Relaxed structures: ZrTiPdIn

One point defect at a time was put into ZrTiPdIn: In vacancy; Ti-on-In antisite; Zr-on-In antisite. The perfect cell has 32 atoms. Its lattice was held, and the atoms relaxed.

ZrTiPdIn (P4mm), relaxed in r2SCAN:
{"group": "P4mm", "cell": {"a": 3.054, "c": 7.991}, "sites": [["In", "1b", 0.5, 0.5, 0.2853], ["Pd", "1b", 0.5, 0.5, 0.7482], ["Ti", "1a", 0, 0, 0.5451], ["Zr", "1a", 0, 0, 0.9997]]}

ZrTiPdIn (P4mm), relaxed in r2SCAN+D3(BJ):
{"group": "P4mm", "cell": {"a": 3.025, "c": 7.983}, "sites": [["In", "1b", 0.5, 0.5, 0.2851], ["Pd", "1b", 0.5, 0.5, 0.7493], ["Ti", "1a", 0, 0, 0.5435], ["Zr", "1a", 0, 0, 0.0003]]}

A neutral In vacancy in ZrTiPdIn (P4mm), 32-atom cell, relaxed in r2SCAN:
{"group": "I4mm", "cell": {"a": 8.637, "c": 15.983}, "sites": [["In", "2a", 0, 0, 0.8584], ["In", "4b", 0, 0.5, 0.3569], ["In", "8c", 0.2441, 0.2441, 0.3573], ["Pd", "2a", 0, 0, 0.1316], ["Pd", "2a", 0, 0, 0.6169], ["Pd", "4b", 0, 0.5, 0.1256], ["Pd", "8c", 0.2498, 0.2498, 0.6261], ["Ti", "8d", 0, 0.2472, 0.7269], ["Ti", "8d", 0, 0.2488, 0.2294], ["Zr", "8d", 0, 0.2502, 0.0013], ["Zr", "8d", 0, 0.2507, 0.4984]]}

A neutral In vacancy in ZrTiPdIn (P4mm), 32-atom cell, relaxed in PBEsol:
{"group": "I4mm", "cell": {"a": 8.516, "c": 15.97}, "sites": [["In", "2a", 0, 0, 0.8586], ["In", "4b", 0, 0.5, 0.3577], ["In", "8c", 0.244, 0.244, 0.3578], ["Pd", "2a", 0, 0, 0.1287], ["Pd", "2a", 0, 0, 0.6195], ["Pd", "4b", 0, 0.5, 0.1237], ["Pd", "8c", 0.2497, 0.2497, 0.625], ["Ti", "8d", 0, 0.2486, 0.7279], ["Ti", "8d", 0, 0.2497, 0.2295], ["Zr", "8d", 0, 0.2496, 0.4987], ["Zr", "8d", 0, 0.2504, 0.001]]}

A neutral Ti-on-In antisite in ZrTiPdIn (P4mm), 32-atom cell, relaxed in r2SCAN:
{"group": "I4mm", "cell": {"a": 8.637, "c": 15.983}, "sites": [["In", "2a", 0, 0, 0.8569], ["In", "4b", 0, 0.5, 0.3583], ["In", "8c", 0.2449, 0.2449, 0.3572], ["Pd", "2a", 0, 0, 0.1354], ["Pd", "2a", 0, 0, 0.6287], ["Pd", "4b", 0, 0.5, 0.1231], ["Pd", "8c", 0.2493, 0.2493, 0.6254], ["Ti", "2a", 0, 0, 0.3497], ["Ti", "8d", 0, 0.251, 0.23], ["Ti", "8d", 0, 0.2518, 0.7272], ["Zr", "8d", 0, 0.2466, 0.4976], ["Zr", "8d", 0, 0.2491, 0.001]]}

A neutral Ti-on-In antisite in ZrTiPdIn (P4mm), 32-atom cell, relaxed in PBEsol:
{"group": "I4mm", "cell": {"a": 8.516, "c": 15.97}, "sites": [["In", "2a", 0, 0, 0.8579], ["In", "4b", 0, 0.5, 0.3587], ["In", "8c", 0.2454, 0.2454, 0.3577], ["Pd", "2a", 0, 0, 0.1334], ["Pd", "2a", 0, 0, 0.6255], ["Pd", "4b", 0, 0.5, 0.122], ["Pd", "8c", 0.2495, 0.2495, 0.625], ["Ti", "2a", 0, 0, 0.3491], ["Ti", "8d", 0, 0.2509, 0.7278], ["Ti", "8d", 0, 0.2518, 0.2305], ["Zr", "8d", 0, 0.2466, 0.4976], ["Zr", "8d", 0, 0.2497, 0.0014]]}

A neutral Zr-on-In antisite in ZrTiPdIn (P4mm), 32-atom cell, relaxed in r2SCAN:
{"group": "I4mm", "cell": {"a": 8.637, "c": 15.983}, "sites": [["In", "2a", 0, 0, 0.8575], ["In", "4b", 0, 0.5, 0.358], ["In", "8c", 0.2488, 0.2488, 0.3574], ["Pd", "2a", 0, 0, 0.1362], ["Pd", "2a", 0, 0, 0.6205], ["Pd", "4b", 0, 0.5, 0.1228], ["Pd", "8c", 0.249, 0.249, 0.6259], ["Ti", "8d", 0, 0.2483, 0.7266], ["Ti", "8d", 0, 0.2536, 0.2293], ["Zr", "2a", 0, 0, 0.3533], ["Zr", "8d", 0, 0.2476, 0.0022], ["Zr", "8d", 0, 0.2512, 0.4982]]}

A neutral Zr-on-In antisite in ZrTiPdIn (P4mm), 32-atom cell, relaxed in PBEsol:
{"group": "I4mm", "cell": {"a": 8.516, "c": 15.97}, "sites": [["In", "2a", 0, 0, 0.8582], ["In", "4b", 0, 0.5, 0.3587], ["In", "8c", 0.2495, 0.2495, 0.3578], ["Pd", "2a", 0, 0, 0.1346], ["Pd", "2a", 0, 0, 0.6211], ["Pd", "4b", 0, 0.5, 0.1216], ["Pd", "8c", 0.2492, 0.2492, 0.625], ["Ti", "8d", 0, 0.2489, 0.7269], ["Ti", "8d", 0, 0.2544, 0.2298], ["Zr", "2a", 0, 0, 0.3523], ["Zr", "8d", 0, 0.2483, 0.0025], ["Zr", "8d", 0, 0.25, 0.4982]]}

A neutral Zr-on-In antisite in ZrTiPdIn (P4mm), 32-atom cell, relaxed in r2SCAN+D3(BJ):
{"group": "I4mm", "cell": {"a": 8.556, "c": 15.967}, "sites": [["In", "2a", 0, 0, 0.8577], ["In", "4b", 0, 0.5, 0.3583], ["In", "8c", 0.2493, 0.2493, 0.3575], ["Pd", "2a", 0, 0, 0.1357], ["Pd", "2a", 0, 0, 0.6206], ["Pd", "4b", 0, 0.5, 0.1223], ["Pd", "8c", 0.2489, 0.2489, 0.6254], ["Ti", "8d", 0, 0.2485, 0.7272], ["Ti", "8d", 0, 0.2543, 0.2299], ["Zr", "2a", 0, 0, 0.353], ["Zr", "8d", 0, 0.2478, 0.002], ["Zr", "8d", 0, 0.2508, 0.4978]]}
